MgZnCd2Te3Se (Cm)

This crystal was modelled from MgCdTe2 (Cm) by replacing 50% of the Mg by Zn in an ordered pattern, then replacing 25% of the Te by Se in an ordered pattern.

The DFT code relaxed the cell in r2SCAN, with the DFT code's soft PAW datasets, plane waves to 500 eV, Gaussian smearing of 0.02 eV. That geometry also served for the hybrid HSE06. A copy was also relaxed with PBEsol.

Computing times, on virtual CPUs of a shared AMD EPYC server
Method | k-points | One run
r2SCAN | 6×6×4 | 2.1 min on 1 CPU
PBEsol | 6×6×4 | 85 s on 1 CPU
HSE06 | 4×4×2 | 83 s on 2 CPUs
One run is the wall time to compute the 8-atom cell from scratch, at fixed geometry with those k-points, plus any analysis of its bands, orbitals and charges, which differs between methods.

Spin-orbit coupling is left out of the properties listed below, though the crystal holds Te.

Property | Method and value
Band gap (eV) | r2SCAN gives 1.24, HSE06 gives 1.63, PBEsol gives 0.70
Formation energy (eV/atom) | r2SCAN gives −0.734, PBEsol gives −0.541
Volume per atom (Å³) | r2SCAN gives 31.37, PBEsol gives 30.62
Bulk modulus (GPa) | PBEsol gives 44
Harmonic-mean electron mass (m_e) | r2SCAN gives 0.126, PBEsol gives 0.086

In r2SCAN the gap is direct; the valence edge is mainly Te p.

At 0 K, r2SCAN finds no imaginary vibration at the zone centre. Its r2SCAN energy of mixing from MgZnCd2Te4 and MgZnCd2Se4 in the Cm structure is +13 meV/atom.

data_MgZnCd2Te3Se
_symmetry_space_group_name_H-M 'Cm'
_symmetry_Int_Tables_number 8
_cell_length_a 14.793
_cell_length_b 4.461
_cell_length_c 7.717
_cell_angle_alpha 90
_cell_angle_beta 99.73
_cell_angle_gamma 90
loop_
_atom_site_label
_atom_site_fract_x
_atom_site_fract_y
_atom_site_fract_z
Zn1 0.0033 0 0.9864
Mg1 0.2399 0 0.7549
Cd1 0.5056 0 0.5145
Cd2 0.7513 0 0.2415
Se1 0.0632 0 0.7027
Te1 0.3122 0 0.4472
Te2 0.5572 0 0.1706
Te3 0.8209 0 0.9271